Relaxed structures: ScInAlN3

In ScInAlN3, every In atom was replaced by Ga or Y. Each began in the structure of ScInAlN3, and the atoms and the lattice relaxed within its symmetry.

ScInAlN3 (P3m1), relaxed in PW91 (GPAW):
{"group": "P3m1", "cell": {"a": 3.145, "c": 7.673}, "sites": [["Al", "1a", 0, 0, 0.9958], ["In", "1b", "1/3", "2/3", 0.3291], ["N", "1a", 0, 0, 0.5112], ["N", "1b", "1/3", "2/3", 0.847], ["N", "1c", "2/3", "1/3", 0.1392], ["Sc", "1c", "2/3", "1/3", 0.6776]]}

ScGaAlN3 (P3m1), relaxed in PW91 (GPAW):
{"group": "P3m1", "cell": {"a": 3.05, "c": 7.39}, "sites": [["Al", "1a", 0, 0, 0.0033], ["Ga", "1b", "1/3", "2/3", 0.329], ["N", "1a", 0, 0, 0.4924], ["N", "1b", "1/3", "2/3", 0.8487], ["N", "1c", "2/3", "1/3", 0.1571], ["Sc", "1c", "2/3", "1/3", 0.6696]]}

ScYAlN3 (P3m1), relaxed in PW91 (GPAW):
{"group": "P3m1", "cell": {"a": 3.204, "c": 7.759}, "sites": [["Al", "1a", 0, 0, 0.994], ["N", "1a", 0, 0, 0.5134], ["N", "1b", "1/3", "2/3", 0.8471], ["N", "1c", "2/3", "1/3", 0.1374], ["Sc", "1c", "2/3", "1/3", 0.6825], ["Y", "1b", "1/3", "2/3", 0.3257]]}

ScGaAlN3 (P3m1), held on the lattice of ScInAlN3, relaxed in PW91 (GPAW):
{"group": "P3m1", "cell": {"a": 3.145, "c": 7.673}, "sites": [["Al", "1a", 0, 0, 0.0035], ["Ga", "1b", "1/3", "2/3", 0.3303], ["N", "1a", 0, 0, 0.4929], ["N", "1b", "1/3", "2/3", 0.8468], ["N", "1c", "2/3", "1/3", 0.1566], ["Sc", "1c", "2/3", "1/3", 0.6699]]}

ScGaAlN3 (P3m1), held on the lattice of ScInAlN3, relaxed in r2SCAN (VASP):
{"group": "P3m1", "cell": {"a": 3.129, "c": 7.645}, "sites": [["Al", "1a", 0, 0, 0.0049], ["Ga", "1b", "1/3", "2/3", 0.3297], ["N", "1a", 0, 0, 0.4897], ["N", "1b", "1/3", "2/3", 0.8484], ["N", "1c", "2/3", "1/3", 0.1572], ["Sc", "1c", "2/3", "1/3", 0.67]]}
